Relaxed structures from a DFT study of W on Hf's site in HfO2 (Pca21)

They can include metastable forms and reference structures, such as a clean host or a free molecule. Learned potentials proposed many of the starting structures, and made any amorphous part.

A periodic cell (Hf63O128W, charge -3, atomic moments summing to 0.9 μB), relaxed in r2SCAN:
192
Lattice="0 10.0601 10.1175 0 10.0601 -10.1175 -10.4923 10.0601 0" pbc="T T T"
O -1.211 10.294 -8.888
O -3.841 14.909 -8.863
O -6.456 15.29 -8.857
O -9.113 19.87 -8.81
O -1.942 12.965 -8.26
O -7.169 17.955 -8.303
Hf -0.186 8.942 -7.616
Hf -2.757 11.23 -7.622
Hf -5.413 13.924 -7.601
Hf -8.05 16.289 -7.573
O -1.406 10.252 -6.328
O -4.036 14.902 -6.33
O -6.663 15.273 -6.331
O -9.247 19.867 -6.284
O -0.707 7.886 -5.761
O -3.308 12.232 -5.759
O -5.939 12.916 -5.809
O -8.559 17.241 -5.752
O -3.328 17.258 -5.788
O -5.953 17.935 -5.778
O -0.698 12.982 -5.646
O -8.5 22.242 -5.602
Hf -2.434 8.895 -5.057
Hf -5.058 11.254 -5.062
Hf -7.699 13.914 -5.06
Hf -5.073 16.255 -5.05
Hf -7.7 18.948 -5.051
Hf -10.297 21.315 -5.092
Hf -2.451 13.927 -5.042
Hf -10.317 16.269 -5.026
O -1.178 5.188 -3.779
O -3.825 9.881 -3.799
O -6.442 10.226 -3.833
O -1.204 10.264 -3.808
O -9.037 14.907 -3.772
O -3.834 14.919 -3.786
O -6.444 15.26 -3.801
O -1.207 15.284 -3.791
O -9.085 19.932 -3.78
O -3.834 19.931 -3.798
O -6.463 20.315 -3.791
O -9.074 24.973 -3.771
O -7.134 12.881 -3.32
O -4.552 17.276 -3.253
O -1.913 17.92 -3.291
O -1.922 7.89 -3.248
O -4.555 12.236 -3.23
O -1.948 12.946 -3.2
O -9.796 17.277 -3.242
O -7.178 17.942 -3.232
O -9.821 22.286 -3.205
O -7.182 23.01 -3.192
Hf -8.079 11.203 -2.619
Hf -0.123 3.764 -2.455
Hf -2.78 6.193 -2.519
Hf -5.423 8.892 -2.531
Hf -0.173 8.901 -2.54
Hf -2.809 11.248 -2.531
Hf -5.483 13.917 -2.476
Hf -0.183 13.925 -2.523
Hf -8.04 16.245 -2.476
Hf -2.807 16.281 -2.519
Hf -5.442 18.948 -2.517
Hf -8.065 21.309 -2.534
O -1.583 20.137 -1.4
O -1.442 5.221 -1.26
O -4.046 9.877 -1.271
O -6.665 10.289 -1.3
O -1.433 10.263 -1.275
O -4.051 14.886 -1.251
O -6.649 15.301 -1.271
O -1.429 15.285 -1.263
O -9.311 19.952 -1.269
O -4.126 19.959 -1.26
O -6.706 20.32 -1.266
O -9.298 24.976 -1.251
O -9.341 14.975 -1.231
O -8.708 12.423 -1.127
O -0.726 2.831 -0.735
O -3.339 7.219 -0.725
O -5.967 7.91 -0.727
O -0.719 7.904 -0.724
O -3.351 12.242 -0.709
O -0.719 12.932 -0.707
O -8.593 17.301 -0.708
O -3.353 17.272 -0.73
O -0.707 17.931 -0.707
O -5.966 17.956 -0.702
O -8.585 22.309 -0.709
O -3.346 22.295 -0.719
O -5.958 22.999 -0.711
O -8.577 27.346 -0.705
O -6.037 12.899 -0.649
Hf -2.413 3.831 0.003
Hf -5.083 6.221 -0.002
Hf -2.459 8.898 -0.007
Hf -7.729 8.963 -0.017
Hf -5.092 11.241 -0.003
Hf -2.465 13.931 -0.002
Hf -5.121 16.237 0
Hf -10.339 16.283 0.019
Hf -7.708 18.958 0.004
Hf -2.451 18.97 0
Hf -10.33 21.309 -0.005
Hf -5.09 21.313 0.002
Hf -7.703 23.996 0
Hf -10.318 26.343 0.022
Hf -7.888 13.692 0.207
W -9.856 11.57 0.345
O -6.444 10.24 1.249
O -1.216 10.258 1.245
O -9.084 19.956 1.243
O -1.225 5.235 1.252
O -3.832 9.884 1.26
O -3.834 14.917 1.269
O -9.097 14.973 1.337
O -6.463 15.292 1.301
O -1.217 15.285 1.265
O -3.843 19.938 1.258
O -6.454 20.319 1.258
O -9.073 24.968 1.277
O -4.539 7.21 1.802
O -1.924 7.887 1.793
O -4.575 12.242 1.826
O -1.936 12.924 1.799
O -9.776 17.298 1.82
O -4.546 17.27 1.821
O -7.168 17.973 1.826
O -1.912 17.957 1.823
O -9.797 22.305 1.802
O -4.533 22.297 1.811
O -7.158 22.983 1.79
O -9.801 27.319 1.836
O -7.202 13.012 2.068
O -9.977 12.006 2.397
Hf -0.156 3.839 2.544
Hf -2.792 6.192 2.517
Hf -5.426 8.888 2.533
Hf -0.184 8.891 2.514
Hf -2.814 11.246 2.53
Hf -0.181 13.929 2.53
Hf -2.797 16.283 2.537
Hf -5.407 18.961 2.525
Hf -8.036 21.303 2.51
Hf -8.066 11.235 2.554
Hf -5.411 13.951 2.566
Hf -8.02 16.276 2.551
O -1.404 5.224 3.782
O -4.031 9.872 3.788
O -6.622 10.239 3.795
O -1.426 10.239 3.759
O -9.26 14.888 3.83
O -4.025 14.923 3.807
O -6.636 15.316 3.828
O -1.419 15.284 3.798
O -9.273 19.922 3.75
O -4.026 19.944 3.785
O -6.655 20.318 3.774
O -9.301 24.958 3.808
O -0.699 7.886 4.318
O -3.324 12.234 4.341
O -0.728 12.903 4.288
O -3.33 17.279 4.344
O -5.94 17.958 4.337
O -8.565 22.295 4.286
O -5.905 12.962 4.42
O -8.572 17.261 4.362
Hf -7.686 18.948 5.038
Hf -10.333 21.28 4.996
Hf -2.445 8.879 5.061
Hf -5.074 11.234 5.064
Hf -7.68 13.925 5.086
Hf -2.429 13.917 5.079
Hf -10.319 16.269 5.079
Hf -5.068 16.275 5.074
O -1.199 10.248 6.271
O -3.818 14.914 6.324
O -6.446 15.293 6.342
O -9.097 19.907 6.266
O -9.795 22.3 6.694
O -4.564 12.239 6.874
O -1.92 12.909 6.862
O -9.801 17.271 6.89
O -4.542 17.273 6.875
O -7.168 17.955 6.86
Hf -0.184 8.938 7.639
Hf -2.801 11.23 7.595
Hf -5.42 13.923 7.597
Hf -8.061 16.292 7.606
O -4.053 14.919 8.847
O -9.254 19.977 8.832
O -6.673 15.298 8.86

A periodic cell (Hf31O64W, charge +2), relaxed in HSE06:
96
Lattice="10.4923 0 0 5.2462 -10.0601 0 5.2462 0 -10.1175" pbc="T T T"
Hf 15.923 -8.888 -10.099
Hf 13.297 -6.197 -10.091
Hf 18.468 -6.191 -10.062
Hf 10.675 -3.882 -10.105
Hf 8.086 -1.216 -10.078
O 19.918 -9.813 -8.933
O 14.514 -4.841 -8.854
O 6.671 -0.141 -8.903
O 14.571 -9.888 -8.838
O 11.896 -5.231 -8.836
O 17.138 -5.201 -8.848
O 9.279 -4.847 -8.848
O 11.971 -0.151 -8.83
O 11.138 -7.94 -8.458
O 16.44 -7.862 -8.317
O 8.56 -7.18 -8.286
O 13.805 -7.2 -8.299
O 5.968 -2.845 -8.321
O 11.209 -2.848 -8.326
O 8.589 -2.162 -8.292
O 13.834 -2.128 -8.315
Hf 12.978 -8.899 -7.587
Hf 10.318 -6.197 -7.576
Hf 15.554 -6.194 -7.56
Hf 7.702 -3.851 -7.567
Hf 12.943 -3.839 -7.58
Hf 5.098 -1.183 -7.575
Hf 18.173 -8.837 -7.532
Hf 10.356 -1.175 -7.549
O 9.082 -9.874 -6.359
O 14.325 -9.862 -6.312
O 6.459 -5.21 -6.32
O 11.702 -5.205 -6.321
O 9.094 -4.846 -6.329
O 14.319 -4.837 -6.318
O 6.472 -0.182 -6.345
O 11.697 -0.167 -6.283
O 7.141 -7.878 -5.757
O 12.373 -7.861 -5.848
O 9.769 -7.213 -5.797
O 15.021 -7.199 -5.763
O 7.161 -2.857 -5.776
O 12.401 -2.839 -5.796
O 4.542 -2.158 -5.787
O 9.785 -2.167 -5.765
Hf 10.663 -8.89 -5.066
Hf 8.043 -6.193 -5.056
Hf 13.27 -6.202 -5.059
Hf 5.41 -3.842 -5.058
Hf 8.036 -1.171 -5.054
Hf 13.283 -1.168 -5.051
Hf 15.892 -8.878 -5.017
Hf 10.668 -3.854 -5.048
O 9.27 -9.858 -3.798
O 14.511 -9.88 -3.77
O 6.639 -5.227 -3.791
O 11.906 -5.218 -3.783
O 9.272 -4.844 -3.793
O 14.524 -4.835 -3.795
O 6.644 -0.188 -3.802
O 11.909 -0.199 -3.736
O 11.214 -7.878 -3.271
O 3.34 -2.184 -3.264
O 5.966 -7.89 -3.217
O 8.567 -7.199 -3.238
O 13.848 -7.208 -3.238
O 5.96 -2.869 -3.242
O 11.209 -2.866 -3.246
O 8.574 -2.168 -3.234
Hf 5.098 -6.175 -2.585
Hf 7.72 -8.88 -2.526
Hf 12.933 -8.877 -2.531
Hf 10.323 -6.2 -2.523
Hf 7.703 -3.862 -2.522
Hf 12.952 -3.865 -2.519
Hf 5.07 -1.183 -2.533
Hf 10.307 -1.198 -2.537
O 9.051 -9.913 -1.258
O 6.461 -5.278 -1.251
O 3.84 -4.965 -1.254
O 9.083 -4.848 -1.256
O 6.473 -0.196 -1.259
O 14.384 -9.801 -1.211
O 11.691 -5.21 -1.247
O 1.093 -0.09 -1.194
O 12.42 -7.871 -0.73
O 9.746 -7.239 -0.737
O 7.173 -2.881 -0.71
O 1.909 -2.836 -0.739
O 4.54 -2.217 -0.737
O 9.778 -2.157 -0.734
O 7.11 -7.979 -0.606
O 4.624 -7.402 -0.624
W 5.435 -8.906 -0.006
Hf 10.649 -3.842 0
Hf 8.039 -1.189 0.001

A periodic cell (Hf31O64W, charge +1, net moment 1 μB), relaxed in HSE06:
96
Lattice="10.4923 0 0 5.2462 -10.0601 0 5.2462 0 -10.1175" pbc="T T T"
W 10.698 -8.88 -10.111
Hf 15.914 -8.887 -10.108
Hf 13.288 -6.194 -10.105
Hf 18.515 -6.213 -10.094
Hf 10.671 -3.86 -10.108
Hf 15.906 -3.85 -10.114
Hf 8.057 -1.192 -10.095
Hf 13.302 -1.163 -10.111
O 19.836 -9.805 -8.874
O 17.148 -5.212 -8.856
O 14.517 -4.844 -8.855
O 6.635 -0.171 -8.883
O 14.538 -9.879 -8.843
O 11.897 -5.229 -8.841
O 9.283 -4.843 -8.849
O 11.932 -0.171 -8.841
O 11.142 -7.947 -8.43
O 16.44 -7.878 -8.316
O 8.562 -7.18 -8.29
O 13.799 -7.206 -8.311
O 5.956 -2.854 -8.313
O 11.201 -2.856 -8.312
O 8.575 -2.162 -8.304
O 13.827 -2.142 -8.312
Hf 12.963 -8.903 -7.587
Hf 18.191 -8.866 -7.565
Hf 10.315 -6.198 -7.581
Hf 15.561 -6.201 -7.576
Hf 7.697 -3.854 -7.577
Hf 12.944 -3.844 -7.58
Hf 5.082 -1.17 -7.586
Hf 10.339 -1.175 -7.566
O 9.079 -9.876 -6.332
O 14.32 -9.869 -6.316
O 6.455 -5.215 -6.323
O 11.699 -5.208 -6.324
O 9.087 -4.849 -6.329
O 14.32 -4.842 -6.32
O 6.465 -0.184 -6.335
O 11.7 -0.178 -6.303
O 7.156 -7.884 -5.77
O 12.38 -7.865 -5.841
O 9.778 -7.211 -5.795
O 15.023 -7.207 -5.783
O 7.167 -2.862 -5.774
O 12.407 -2.849 -5.787
O 4.543 -2.166 -5.784
O 9.785 -2.168 -5.773
Hf 10.664 -8.888 -5.057
Hf 8.039 -6.2 -5.052
Hf 13.278 -6.204 -5.061
Hf 5.413 -3.849 -5.052
Hf 15.906 -8.88 -5.037
Hf 10.666 -3.853 -5.05
Hf 8.039 -1.177 -5.046
Hf 13.289 -1.175 -5.049
O 9.28 -9.863 -3.789
O 14.527 -9.876 -3.775
O 6.65 -5.222 -3.787
O 11.908 -5.215 -3.791
O 9.279 -4.84 -3.792
O 14.53 -4.845 -3.79
O 6.659 -0.178 -3.796
O 11.914 -0.194 -3.757
O 11.214 -7.878 -3.266
O 13.836 -7.208 -3.26
O 3.342 -2.179 -3.254
O 5.965 -7.885 -3.247
O 8.572 -7.197 -3.241
O 5.961 -2.858 -3.245
O 11.208 -2.856 -3.248
O 8.581 -2.162 -3.231
Hf 7.71 -8.882 -2.526
Hf 12.95 -8.876 -2.519
Hf 5.087 -6.201 -2.539
Hf 10.324 -6.201 -2.524
Hf 7.701 -3.853 -2.519
Hf 12.953 -3.862 -2.522
Hf 5.079 -1.175 -2.525
Hf 10.324 -1.179 -2.521
O 9.067 -9.892 -1.258
O 6.464 -5.237 -1.255
O 11.701 -5.213 -1.257
O 3.84 -4.905 -1.254
O 9.085 -4.84 -1.258
O 6.479 -0.19 -1.26
O 14.388 -9.802 -1.213
O 1.147 -0.095 -1.218
O 7.099 -7.927 -0.667
O 12.393 -7.876 -0.728
O 4.56 -7.323 -0.703
O 9.749 -7.225 -0.733
O 7.174 -2.86 -0.706
O 1.909 -2.838 -0.737
O 4.538 -2.188 -0.725
O 9.789 -2.155 -0.722

A periodic cell (Hf31O64W, net moment 2 μB), relaxed in HSE06:
96
Lattice="10.4923 0 0 5.2462 -10.0601 0 5.2462 0 -10.1175" pbc="T T T"
W 10.701 -8.915 -10.082
Hf 15.909 -8.891 -10.114
Hf 13.276 -6.208 -10.11
Hf 18.544 -6.227 -10.098
Hf 10.667 -3.854 -10.106
Hf 15.911 -3.863 -10.109
Hf 8.044 -1.179 -10.11
Hf 13.302 -1.159 -10.114
O 14.514 -9.871 -8.851
O 19.771 -9.836 -8.862
O 6.623 -0.192 -8.859
O 11.904 -5.216 -8.845
O 17.148 -5.22 -8.848
O 9.284 -4.838 -8.842
O 14.521 -4.841 -8.847
O 11.897 -0.192 -8.849
O 11.197 -7.89 -8.393
O 16.438 -7.891 -8.311
O 8.565 -7.184 -8.278
O 13.815 -7.203 -8.308
O 5.947 -2.862 -8.301
O 11.196 -2.859 -8.298
O 8.567 -2.165 -8.301
O 13.819 -2.155 -8.305
Hf 12.945 -8.892 -7.588
Hf 18.189 -8.884 -7.585
Hf 10.32 -6.202 -7.585
Hf 15.568 -6.202 -7.583
Hf 7.695 -3.859 -7.578
Hf 12.945 -3.851 -7.579
Hf 5.07 -1.168 -7.586
Hf 10.321 -1.173 -7.579
O 9.078 -9.876 -6.324
O 14.322 -9.871 -6.323
O 6.455 -5.22 -6.317
O 11.704 -5.214 -6.321
O 9.084 -4.844 -6.318
O 14.326 -4.842 -6.316
O 6.459 -0.185 -6.325
O 11.704 -0.189 -6.316
O 7.164 -7.89 -5.779
O 12.396 -7.875 -5.811
O 9.791 -7.205 -5.784
O 15.027 -7.206 -5.786
O 7.166 -2.863 -5.77
O 12.413 -2.858 -5.773
O 4.543 -2.171 -5.774
O 9.79 -2.168 -5.773
Hf 15.911 -8.884 -5.053
Hf 8.039 -6.205 -5.051
Hf 13.29 -6.204 -5.051
Hf 10.664 -8.889 -5.05
Hf 5.418 -3.86 -5.042
Hf 10.665 -3.854 -5.047
Hf 8.042 -1.177 -5.05
Hf 13.291 -1.175 -5.046
O 9.282 -9.873 -3.791
O 14.53 -9.874 -3.79
O 6.665 -5.217 -3.784
O 11.909 -5.218 -3.791
O 14.535 -4.853 -3.778
O 9.286 -4.843 -3.787
O 6.664 -0.182 -3.792
O 11.905 -0.192 -3.775
O 5.963 -7.879 -3.275
O 11.21 -7.886 -3.253
O 8.583 -7.206 -3.251
O 13.827 -7.209 -3.252
O 5.957 -2.856 -3.243
O 11.204 -2.859 -3.24
O 3.334 -2.177 -3.243
O 8.581 -2.165 -3.238
Hf 7.686 -8.877 -2.515
Hf 12.96 -8.887 -2.514
Hf 5.083 -6.227 -2.499
Hf 10.325 -6.206 -2.52
Hf 7.702 -3.854 -2.517
Hf 12.95 -3.866 -2.517
Hf 5.079 -1.171 -2.524
Hf 10.327 -1.165 -2.512
O 9.084 -9.876 -1.263
O 6.46 -5.213 -1.256
O 11.706 -5.223 -1.26
O 9.081 -4.847 -1.258
O 6.474 -0.193 -1.264
O 14.369 -9.849 -1.25
O 3.839 -4.866 -1.249
O 1.213 -0.174 -1.228
O 7.128 -7.884 -0.732
O 12.399 -7.893 -0.717
O 4.539 -7.245 -0.694
O 9.77 -7.212 -0.722
O 1.92 -2.862 -0.716
O 7.167 -2.855 -0.708
O 4.539 -2.172 -0.717
O 9.788 -2.174 -0.716

A periodic cell (Hf31O64W, charge -1, net moment 3 μB), relaxed in HSE06:
96
Lattice="10.4923 0 0 5.2462 -10.0601 0 5.2462 0 -10.1175" pbc="T T T"
Hf 18.576 -6.242 -10.108
Hf 15.927 -3.869 -10.115
W 10.894 -8.81 -9.92
O 14.527 -9.875 -8.866
O 19.801 -9.858 -8.891
O 17.156 -5.233 -8.852
O 11.907 -0.19 -8.861
O 11.9 -5.231 -8.841
O 9.28 -4.823 -8.847
O 14.528 -4.835 -8.846
O 6.671 -0.228 -8.806
O 16.447 -7.899 -8.299
O 8.569 -7.173 -8.272
O 13.819 -7.201 -8.317
O 5.953 -2.871 -8.301
O 11.213 -2.862 -8.315
O 8.582 -2.173 -8.312
O 13.827 -2.166 -8.285
O 11.166 -7.901 -8.082
Hf 12.961 -8.881 -7.558
Hf 18.22 -8.893 -7.613
Hf 15.58 -6.205 -7.589
Hf 7.697 -3.857 -7.589
Hf 12.951 -3.857 -7.574
Hf 5.078 -1.162 -7.601
Hf 10.329 -1.176 -7.602
Hf 10.307 -6.165 -7.547
O 9.099 -9.868 -6.336
O 14.35 -9.88 -6.341
O 6.458 -5.225 -6.318
O 11.713 -5.21 -6.303
O 9.076 -4.835 -6.308
O 14.336 -4.843 -6.315
O 6.474 -0.199 -6.307
O 11.728 -0.2 -6.342
O 7.189 -7.902 -5.789
O 15.042 -7.207 -5.793
O 7.169 -2.866 -5.779
O 12.419 -2.862 -5.769
O 4.549 -2.17 -5.772
O 9.801 -2.174 -5.8
O 12.455 -7.913 -5.714
O 9.802 -7.175 -5.725
Hf 10.675 -8.882 -5.059
Hf 15.928 -8.898 -5.079
Hf 8.052 -1.178 -5.06
Hf 13.298 -1.172 -5.062
Hf 8.04 -6.215 -5.038
Hf 13.308 -6.204 -5.031
Hf 5.424 -3.859 -5.044
Hf 10.666 -3.841 -5.027
O 9.28 -9.87 -3.806
O 14.537 -9.867 -3.831
O 6.675 -5.209 -3.787
O 11.917 -5.219 -3.786
O 9.294 -4.853 -3.786
O 14.545 -4.857 -3.778
O 6.66 -0.204 -3.789
O 11.899 -0.196 -3.809
O 5.963 -7.881 -3.299
O 3.327 -2.173 -3.252
O 8.595 -2.201 -3.296
O 11.185 -7.9 -3.241
O 8.574 -7.202 -3.234
O 13.827 -7.202 -3.228
O 5.954 -2.856 -3.246
O 11.201 -2.863 -3.231
Hf 7.675 -8.895 -2.532
Hf 12.946 -8.905 -2.524
Hf 5.09 -6.247 -2.481
Hf 10.331 -6.21 -2.526
Hf 12.952 -3.861 -2.516
Hf 7.707 -3.85 -2.53
Hf 5.073 -1.166 -2.531
Hf 10.31 -1.145 -2.495
O 14.185 -10.03 -1.378
O 9.065 -9.866 -1.273
O 6.471 -5.2 -1.258
O 11.721 -5.229 -1.266
O 3.847 -4.85 -1.255
O 9.092 -4.836 -1.265
O 1.215 -0.189 -1.266
O 6.394 -0.176 -1.258
O 7.205 -7.837 -0.772
O 12.423 -7.907 -0.708
O 4.579 -7.214 -0.694
O 9.809 -7.179 -0.708
O 1.931 -2.871 -0.711
O 7.161 -2.852 -0.73
O 4.532 -2.174 -0.725
O 9.797 -2.202 -0.709
Hf 10.655 -8.88 0.001
Hf 8.051 -6.178 -0.002
Hf 5.417 -3.855 0
Hf 2.787 -1.164 -0.011
Hf 8.048 -1.168 -0.002

A periodic cell (Hf31O64W, charge -2, net moment 2 μB), relaxed in HSE06:
96
Lattice="10.4923 0 0 5.2462 -10.0601 0 5.2462 0 -10.1175" pbc="T T T"
Hf 13.259 -6.267 -10.072
Hf 18.588 -6.248 -10.101
Hf 15.915 -3.878 -10.108
Hf 10.65 -3.838 -10.11
W 11.105 -8.755 -9.853
O 14.54 -9.896 -8.899
O 19.832 -9.85 -8.91
O 17.154 -5.241 -8.851
O 11.918 -0.189 -8.876
O 11.879 -5.256 -8.821
O 9.271 -4.815 -8.839
O 14.518 -4.828 -8.84
O 6.625 -0.339 -8.798
O 16.438 -7.909 -8.296
O 8.547 -7.152 -8.255
O 5.934 -2.906 -8.281
O 11.218 -2.872 -8.306
O 8.586 -2.183 -8.322
O 13.824 -2.168 -8.282
O 13.825 -7.142 -8.236
O 11.05 -7.966 -7.921
Hf 12.903 -8.863 -7.643
Hf 18.24 -8.898 -7.634
Hf 15.588 -6.198 -7.58
Hf 12.954 -3.874 -7.575
Hf 7.692 -3.85 -7.59
Hf 5.07 -1.166 -7.604
Hf 10.324 -1.177 -7.613
Hf 10.295 -6.158 -7.527
O 14.36 -9.885 -6.386
O 11.748 -0.215 -6.369
O 9.106 -9.869 -6.35
O 6.465 -5.225 -6.301
O 11.718 -5.212 -6.289
O 9.076 -4.829 -6.3
O 14.344 -4.833 -6.298
O 6.482 -0.204 -6.311
O 7.202 -7.914 -5.808
O 15.06 -7.194 -5.78
O 7.174 -2.864 -5.775
O 12.424 -2.871 -5.767
O 4.554 -2.176 -5.756
O 9.808 -2.174 -5.803
O 12.469 -7.908 -5.674
O 9.801 -7.147 -5.69
Hf 10.695 -8.865 -5.085
Hf 15.917 -8.909 -5.133
Hf 8.056 -1.16 -5.087
Hf 13.306 -1.181 -5.08
Hf 8.034 -6.218 -5.036
Hf 13.329 -6.21 -5.01
Hf 5.431 -3.864 -5.023
Hf 10.671 -3.841 -5.018
O 14.532 -9.862 -3.859
O 9.283 -9.877 -3.838
O 6.698 -5.206 -3.76
O 11.928 -5.22 -3.772
O 14.576 -4.873 -3.751
O 9.303 -4.849 -3.773
O 6.658 -0.204 -3.801
O 11.884 -0.222 -3.836
O 5.948 -7.89 -3.384
O 8.588 -7.212 -3.265
O 3.323 -2.176 -3.256
O 8.597 -2.197 -3.305
O 11.176 -7.904 -3.225
O 13.838 -7.197 -3.181
O 11.201 -2.865 -3.225
O 5.958 -2.848 -3.238
Hf 7.667 -8.903 -2.606
Hf 12.94 -8.905 -2.538
Hf 10.314 -6.213 -2.513
Hf 12.958 -3.864 -2.5
Hf 7.715 -3.843 -2.501
Hf 5.07 -1.159 -2.546
Hf 10.304 -1.138 -2.506
Hf 5.139 -6.293 -2.431
O 14.175 -10.042 -1.41
O 9.055 -9.841 -1.308
O 11.706 -5.23 -1.258
O 6.389 -0.173 -1.27
O 1.211 -0.138 -1.273
O 6.446 -5.144 -1.238
O 3.835 -4.857 -1.242
O 9.066 -4.871 -1.246
O 7.105 -7.705 -1.036
O 12.432 -7.911 -0.705
O 9.783 -7.2 -0.68
O 1.922 -2.857 -0.71
O 7.162 -2.827 -0.715
O 4.523 -2.164 -0.739
O 9.799 -2.21 -0.722
O 4.623 -7.201 -0.619
Hf 10.66 -8.89 -0.006
Hf 8.07 -1.152 -0.003
Hf 2.779 -1.124 -0.023

A periodic cell (Hf31O64W, charge -3, net moment 1 μB), relaxed in HSE06:
96
Lattice="10.4923 0 0 5.2462 -10.0601 0 5.2462 0 -10.1175" pbc="T T T"
Hf 10.645 -3.825 -10.113
Hf 13.085 -6.399 -9.921
W 10.95 -8.418 -9.677
O 14.494 -9.864 -8.903
O 19.76 -9.773 -8.906
O 17.137 -5.216 -8.852
O 9.264 -4.818 -8.883
O 6.607 -0.173 -8.87
O 11.877 -0.172 -8.898
O 11.901 -5.107 -8.793
O 14.515 -4.829 -8.823
O 16.397 -7.897 -8.296
O 8.52 -7.137 -8.255
O 5.939 -2.852 -8.294
O 11.209 -2.819 -8.312
O 8.556 -2.153 -8.318
O 13.826 -2.115 -8.299
O 13.769 -7.096 -8.063
Hf 12.918 -8.881 -7.572
Hf 18.205 -8.89 -7.642
O 10.972 -8.202 -7.611
Hf 10.361 -6.25 -7.616
Hf 15.585 -6.17 -7.57
Hf 7.702 -3.851 -7.603
Hf 12.982 -3.825 -7.574
Hf 10.305 -1.156 -7.628
Hf 5.086 -1.102 -7.648
O 9.095 -9.873 -6.358
O 14.375 -9.886 -6.368
O 9.105 -4.838 -6.352
O 11.742 -0.21 -6.396
O 11.747 -5.25 -6.31
O 6.476 -5.217 -6.312
O 14.361 -4.801 -6.297
O 6.521 -0.283 -6.308
O 7.195 -7.91 -5.81
O 7.192 -2.897 -5.761
O 12.413 -2.878 -5.763
O 4.555 -2.165 -5.79
O 9.806 -2.182 -5.807
O 15.079 -7.16 -5.744
O 9.805 -7.125 -5.651
O 12.511 -7.967 -5.587
Hf 10.689 -8.865 -5.123
Hf 15.912 -8.905 -5.131
Hf 8.045 -6.209 -5.057
Hf 10.662 -3.885 -5.055
Hf 8.06 -1.184 -5.066
Hf 13.304 -1.177 -5.098
Hf 13.313 -6.195 -5.035
Hf 5.428 -3.846 -5.039
O 9.277 -9.882 -3.853
O 14.527 -9.873 -3.857
O 11.876 -0.202 -3.895
O 6.677 -5.21 -3.768
O 11.904 -5.221 -3.784
O 9.282 -4.863 -3.8
O 14.548 -4.857 -3.779
O 6.649 -0.201 -3.804
O 5.926 -7.902 -3.379
O 3.313 -2.175 -3.271
O 8.575 -2.214 -3.287
O 11.135 -7.916 -3.2
O 8.537 -7.21 -3.241
O 13.805 -7.175 -3.205
O 5.937 -2.85 -3.242
O 11.179 -2.875 -3.239
Hf 7.63 -8.939 -2.597
Hf 12.929 -8.887 -2.55
Hf 5.067 -1.151 -2.556
Hf 5.107 -6.264 -2.496
Hf 10.247 -6.225 -2.484
Hf 7.711 -3.871 -2.485
Hf 12.928 -3.861 -2.518
Hf 10.308 -1.145 -2.501
O 14.187 -10.016 -1.413
O 1.328 -0.325 -1.389
O 9.072 -9.828 -1.307
O 11.689 -5.258 -1.26
O 3.82 -4.845 -1.273
O 9.083 -4.824 -1.266
O 6.395 -0.172 -1.284
O 6.409 -5.178 -1.226
O 6.988 -7.805 -1.005
O 4.499 -7.237 -0.764
O 12.379 -7.891 -0.707
O 1.919 -2.914 -0.691
O 7.146 -2.815 -0.729
O 9.792 -2.183 -0.702
O 4.505 -2.148 -0.743
O 9.677 -7.205 -0.634
Hf 2.731 -1.131 -0.057
Hf 10.632 -8.884 -0.027
Hf 13.306 -6.208 -0.007
Hf 10.626 -3.894 -0.001
Hf 8.054 -1.123 -0.027

A periodic cell (Hf31O64W, charge -4), relaxed in HSE06:
96
Lattice="10.4923 0 0 5.2462 -10.0601 0 5.2462 0 -10.1175" pbc="T T T"
Hf 18.929 -6.478 -9.949
Hf 13.092 -6.386 -9.941
W 10.875 -8.32 -9.672
O 14.47 -9.855 -8.908
O 19.69 -9.75 -8.878
O 17.161 -5.241 -8.914
O 6.557 -0.159 -8.879
O 11.843 -0.2 -8.888
O 11.927 -5.075 -8.832
O 9.294 -4.814 -8.832
O 14.529 -4.823 -8.827
O 16.384 -7.936 -8.268
O 5.945 -2.85 -8.288
O 11.207 -2.816 -8.31
O 8.55 -2.155 -8.323
O 13.836 -2.111 -8.312
O 13.784 -7.093 -8.086
O 8.401 -7.048 -7.901
Hf 12.901 -8.863 -7.594
Hf 18.172 -8.921 -7.583
O 10.949 -8.192 -7.622
Hf 10.353 -6.242 -7.565
Hf 15.618 -6.166 -7.611
Hf 7.697 -3.885 -7.644
Hf 12.989 -3.817 -7.591
Hf 10.285 -1.16 -7.633
Hf 5.077 -1.085 -7.65
O 14.358 -9.879 -6.372
O 11.73 -0.217 -6.384
O 9.098 -9.874 -6.328
O 6.492 -5.215 -6.343
O 11.774 -5.23 -6.339
O 9.125 -4.807 -6.325
O 14.385 -4.79 -6.322
O 6.511 -0.269 -6.309
O 15.098 -7.145 -5.761
O 7.192 -2.889 -5.78
O 12.42 -2.869 -5.778
O 4.552 -2.157 -5.791
O 9.812 -2.162 -5.797
O 7.198 -7.959 -5.729
O 12.506 -7.95 -5.618
O 9.862 -7.103 -5.576
Hf 10.703 -8.874 -5.09
Hf 15.898 -8.9 -5.125
Hf 8.062 -6.224 -5.09
Hf 13.32 -6.182 -5.076
Hf 10.673 -3.874 -5.051
Hf 5.439 -3.83 -5.073
Hf 8.056 -1.184 -5.071
Hf 13.299 -1.189 -5.061
O 11.868 -0.204 -3.881
O 9.29 -9.889 -3.837
O 14.527 -9.87 -3.846
O 6.68 -5.207 -3.816
O 11.915 -5.22 -3.83
O 9.277 -4.842 -3.787
O 14.536 -4.819 -3.798
O 6.667 -0.182 -3.796
O 5.928 -7.894 -3.398
O 8.527 -7.206 -3.26
O 13.8 -7.171 -3.278
O 11.194 -2.86 -3.263
O 5.935 -2.843 -3.267
O 8.57 -2.213 -3.295
O 11.153 -7.92 -3.155
O 3.303 -2.177 -3.248
Hf 7.619 -8.915 -2.591
Hf 5.111 -6.222 -2.6
Hf 12.958 -8.863 -2.532
Hf 10.232 -6.217 -2.49
Hf 7.702 -3.876 -2.499
Hf 12.915 -3.906 -2.474
Hf 5.059 -1.158 -2.541
Hf 10.309 -1.156 -2.501
O 14.171 -10.052 -1.411
O 11.546 -5.119 -1.378
O 1.3 -0.299 -1.374
O 9.065 -9.835 -1.304
O 6.358 -5.16 -1.279
O 6.39 -0.159 -1.279
O 3.803 -4.945 -1.232
O 8.971 -4.887 -1.244
O 7.041 -7.798 -1.01
O 4.589 -7.408 -1.02
O 1.923 -2.89 -0.684
O 7.123 -2.809 -0.743
O 4.494 -2.16 -0.746
O 9.773 -2.21 -0.72
O 12.451 -7.907 -0.631
O 9.717 -7.207 -0.633
Hf 2.707 -1.109 -0.055
Hf 10.638 -8.882 -0.016
Hf 10.634 -3.911 -0.006
Hf 5.39 -3.833 -0.002
Hf 8.031 -1.13 -0.023
